Relaxed structures: HfSn2PtSe8

Sheets with different numbers of (100) layers were taken from layered HfSn2PtSe8, stacked as in the bulk. Indices refer to the conventional cell of the ordered crystal (Cm). Each sheet stands free in vacuum, and its atoms and in-plane lattice relaxed.

HfSn2PtSe8 (Cm), relaxed in rVV10 (our DFT code):
{"group": "Cm", "cell": {"a": 13.907, "b": 3.856, "c": 13.106, "beta": 118.24}, "sites": [["Hf", "2a", 0.4884, 0, 0.7639], ["Pt", "2a", 0.0035, 0, 0.9923], ["Se", "2a", 0.1175, 0, 0.7405], ["Se", "2a", 0.1281, 0.5, 0.9855], ["Se", "2a", 0.1319, 0, 0.2119], ["Se", "2a", 0.1359, 0.5, 0.4879], ["Se", "2a", 0.3563, 0.5, 0.7676], ["Se", "2a", 0.366, 0, 0.5198], ["Se", "2a", 0.3737, 0.5, 0.2629], ["Se", "2a", 0.3907, 0, 0.0121], ["Sn", "2a", 0.01, 0.5, 0.2518], ["Sn", "2a", 0.4978, 0.5, 0.5037]]}

HfSn2PtSe8 (Cm), relaxed in r2SCAN+D3(BJ) (our DFT code):
{"group": "Cm", "cell": {"a": 13.998, "b": 3.773, "c": 12.823, "beta": 117.11}, "sites": [["Hf", "2a", 0.4918, 0, 0.7634], ["Pt", "2a", 0.0034, 0, 0.9937], ["Se", "2a", 0.1167, 0, 0.7361], ["Se", "2a", 0.1236, 0.5, 0.9855], ["Se", "2a", 0.1247, 0, 0.2103], ["Se", "2a", 0.1292, 0.5, 0.4827], ["Se", "2a", 0.3641, 0.5, 0.7728], ["Se", "2a", 0.3715, 0, 0.5216], ["Se", "2a", 0.3768, 0.5, 0.2657], ["Se", "2a", 0.3939, 0, 0.0145], ["Sn", "2a", 0.0068, 0.5, 0.2507], ["Sn", "2a", 0.4978, 0.5, 0.5029]]}

HfSn2PtSe8 (Cm), relaxed in rev-vdW-DF2 (CP2K):
{"group": "Cm", "cell": {"a": 13.972, "b": 3.83, "c": 12.979, "beta": 117.64}, "sites": [["Hf", "2a", 0.4888, 0, 0.7654], ["Pt", "2a", 0.0035, 0, 0.9902], ["Se", "2a", 0.1167, 0, 0.742], ["Se", "2a", 0.127, 0.5, 0.9849], ["Se", "2a", 0.1301, 0, 0.209], ["Se", "2a", 0.1344, 0.5, 0.487], ["Se", "2a", 0.358, 0.5, 0.7686], ["Se", "2a", 0.3673, 0, 0.5229], ["Se", "2a", 0.3747, 0.5, 0.2636], ["Se", "2a", 0.3921, 0, 0.0106], ["Sn", "2a", 0.0095, 0.5, 0.2504], ["Sn", "2a", 0.4979, 0.5, 0.5053]]}

A sheet of HfSn2PtSe8 (Cm), 1 layer, relaxed in HSE06+D3 (VASP):
12
Lattice="12.7652 0 0 0 3.7576 0 0 0 16.4276" pbc="T T F"
Se 5.312 1.879 6.609
Se 11.845 1.879 6.593
Se 1.921 0 6.663
Se 8.626 0 6.659
Pt 12.661 0 8.11
Sn 6.435 0 8.22
Sn 3.157 1.879 8.155
Hf 9.803 1.879 8.181
Se 0.815 1.879 9.488
Se 4.179 0 9.764
Se 10.706 0 9.796
Se 7.514 1.879 9.751

A sheet of HfSn2PtSe8 (Cm), 1 layer, relaxed in rVV10 (our DFT code):
12
Lattice="13.0178 0 0 0 3.8447 0 0 0 16.4276" pbc="T T F"
Se 12.059 1.922 6.537
Se 1.949 0 6.615
Se 8.827 0 6.641
Se 5.42 1.922 6.557
Pt 12.892 0 8.106
Sn 6.572 0 8.221
Sn 3.217 1.922 8.152
Hf 10.02 1.922 8.188
Se 0.817 1.922 9.527
Se 4.261 0 9.814
Se 10.891 0 9.845
Se 7.692 1.922 9.787

A sheet of HfSn2PtSe8 (Cm), 1 layer, relaxed in r2SCAN+D3(BJ) (our DFT code):
12
Lattice="12.8143 0 0 0 3.7761 0 0 0 16.4276" pbc="T T F"
Se 5.334 1.888 6.6
Se 11.884 1.888 6.588
Se 1.936 0 6.652
Se 8.657 0 6.658
Pt 12.715 0 8.11
Sn 6.456 0 8.219
Sn 3.17 1.888 8.153
Hf 9.834 1.888 8.184
Se 0.826 1.888 9.497
Se 4.196 0 9.773
Se 10.743 0 9.799
Se 7.542 1.888 9.757

A sheet of HfSn2PtSe8 (Cm), 1 layer, relaxed in rev-vdW-DF2 (CP2K):
12
Lattice="12.9112 0 0 0 3.8199 0 0 0 16.4276" pbc="T T F"
Se 11.959 1.91 6.542
Se 1.91 0 6.619
Se 8.787 0 6.641
Se 5.379 1.91 6.555
Pt 12.761 0 8.107
Sn 6.536 0 8.215
Sn 3.179 1.91 8.154
Hf 9.951 1.91 8.191
Se 0.782 1.91 9.523
Se 4.227 0 9.813
Se 10.797 0 9.845
Se 7.653 1.91 9.785

A sheet of HfSn2PtSe8 (Cm), 2 layers, relaxed in HSE06+D3 (VASP):
24
Lattice="12.7589 0 0 0 3.7581 0 0 0 22.5558" pbc="T T F"
Se 1.948 0 6.541
Se 8.688 0 6.545
Se 5.355 1.879 6.451
Se 11.879 1.879 6.503
Pt 12.701 0 8.016
Sn 3.205 1.879 8.011
Sn 6.48 0 8.06
Hf 9.844 1.879 8.097
Se 0.882 1.879 9.381
Se 4.236 0 9.607
Se 7.533 1.879 9.614
Se 10.746 0 9.703
Se 2.208 0 12.843
Se 8.488 0 12.859
Se 5.066 1.879 12.887
Se 11.785 1.879 12.941
Pt 3.046 1.879 14.345
Sn 6.309 0 14.371
Hf 0.195 0 14.463
Sn 9.589 1.879 14.485
Se 3.976 0 15.714
Se 10.659 0 16.023
Se 7.316 1.879 15.993
Se 1.114 1.879 16.066

A sheet of HfSn2PtSe8 (Cm), 2 layers, relaxed in rVV10 (our DFT code):
24
Lattice="13.0506 0 0 0 3.8521 0 0 0 22.5558" pbc="T T F"
Se 5.45 1.926 6.479
Se 1.932 0 6.597
Se 12.089 1.926 6.589
Se 8.896 0 6.653
Sn 6.6 0 8.146
Pt 12.945 0 8.146
Sn 3.245 1.926 8.088
Hf 10.059 1.926 8.243
Se 0.878 1.926 9.546
Se 4.308 0 9.736
Se 7.685 1.926 9.758
Se 10.936 0 9.887
Se 2.223 0 12.683
Se 8.742 0 12.684
Se 5.186 1.926 12.684
Se 12.132 1.926 12.857
Sn 6.482 0 14.21
Pt 3.128 1.926 14.213
Hf 0.252 0 14.417
Sn 9.853 1.926 14.386
Se 4.102 0 15.61
Se 7.5 1.926 15.897
Se 10.952 0 15.972
Se 1.177 1.926 16.037

A sheet of HfSn2PtSe8 (Cm), 2 layers, relaxed in r2SCAN+D3(BJ) (our DFT code):
24
Lattice="12.8131 0 0 0 3.7771 0 0 0 22.5558" pbc="T T F"
Se 5.368 1.889 6.485
Se 1.949 0 6.584
Se 8.716 0 6.603
Se 11.91 1.889 6.564
Sn 6.492 0 8.104
Pt 12.752 0 8.078
Sn 3.21 1.889 8.056
Hf 9.869 1.889 8.165
Se 0.89 1.889 9.453
Se 4.248 0 9.659
Se 7.545 1.889 9.674
Se 10.779 0 9.77
Se 2.21 0 12.781
Se 8.543 0 12.794
Se 5.104 1.889 12.81
Se 11.844 1.889 12.896
Sn 6.347 0 14.304
Pt 3.074 1.889 14.284
Hf 0.2 0 14.422
Sn 9.637 1.889 14.435
Se 4.015 0 15.659
Se 7.355 1.889 15.94
Se 10.712 0 15.981
Se 1.132 1.889 16.019

A sheet of HfSn2PtSe8 (Cm), 2 layers, relaxed in rev-vdW-DF2 (CP2K):
24
Lattice="12.9321 0 0 0 3.8269 0 0 0 22.5558" pbc="T T F"
Se 5.437 1.913 6.456
Se 1.93 0 6.57
Se 8.88 0 6.625
Se 12.013 1.913 6.551
Sn 6.595 0 8.12
Pt 12.833 0 8.105
Sn 3.236 1.913 8.066
Hf 10.021 1.913 8.213
Se 0.868 1.913 9.502
Se 4.298 0 9.712
Se 7.676 1.913 9.73
Se 10.868 0 9.854
Se 2.186 0 12.712
Se 8.627 0 12.717
Se 5.086 1.913 12.731
Se 12.015 1.913 12.876
Sn 6.374 0 14.254
Pt 3.039 1.913 14.251
Hf 0.237 0 14.429
Sn 9.747 1.913 14.409
Se 3.996 0 15.646
Se 7.399 1.913 15.936
Se 10.849 0 15.994
Se 1.118 1.913 16.057
